Computed properties of FeCo6Sb (P4/mmm)

FeCo6Sb was modelled from FeNi6Sb (P4/mmm; itself made from Ni3Fe by substitution) by replacing Ni by Co.

How was it computed?
PBEsol: plane-wave DFT (VASP), gave the structure
PET-OMat-S: machine-learned potential, relaxed for itself
r2SCAN: meta-GGA DFT (VASP), at the PBEsol geometry

Computing times, on virtual CPUs of a shared Intel Xeon server
Method | k-points | One run
PBEsol (VASP) | 10×10×5 | 3 min on 2 CPUs
r2SCAN (VASP) | 10×10×5 | 8.3 min on 4 CPUs
PET-OMat-S | n/a | under 1 s on 1 CPU
One run is the wall time to compute the 8-atom cell from scratch, at fixed geometry with those k-points, plus any analysis of its bands, orbitals and charges, which differs between methods.

The density of states is a broadened average over interpolated bands, and can be 20% or more from the value at the Fermi level itself. The spins were started parallel, and another order may lie lower.

Where are the atoms?
data_FeCo6Sb
_symmetry_space_group_name_H-M 'P4/mmm'
_symmetry_Int_Tables_number 123
_cell_length_a 3.603
_cell_length_b 3.603
_cell_length_c 7.044
_cell_angle_alpha 90
_cell_angle_beta 90
_cell_angle_gamma 90
loop_
_atom_site_label
_atom_site_fract_x
_atom_site_fract_y
_atom_site_fract_z
Fe1 0 0 0.5
Co1 0.5 0.5 0
Co2 0 0.5 0.2693
Co3 0.5 0.5 0.5
Sb1 0 0 0

What does the calculation predict?
Formation energy (eV/atom): PBEsol gives 0.050, PET-OMat-S gives 0.058
Spin moment per atom (μB): PBEsol gives 1.24, r2SCAN gives 1.46
Volume per atom (Å³): PBEsol gives 11.43, PET-OMat-S gives 11.87
Bulk modulus (GPa): PET-OMat-S gives 117
Density of states at E_F (states/eV per atom): PBEsol gives 1.36, r2SCAN gives 0.77

It has no band gap in PBEsol, and the states at the Fermi level are mainly Co d.

What is known of its stability?
At 0 K, PET-OMat-S finds no imaginary vibration in a supercell of 32 atoms. In PBEsol it is unstable against its elements.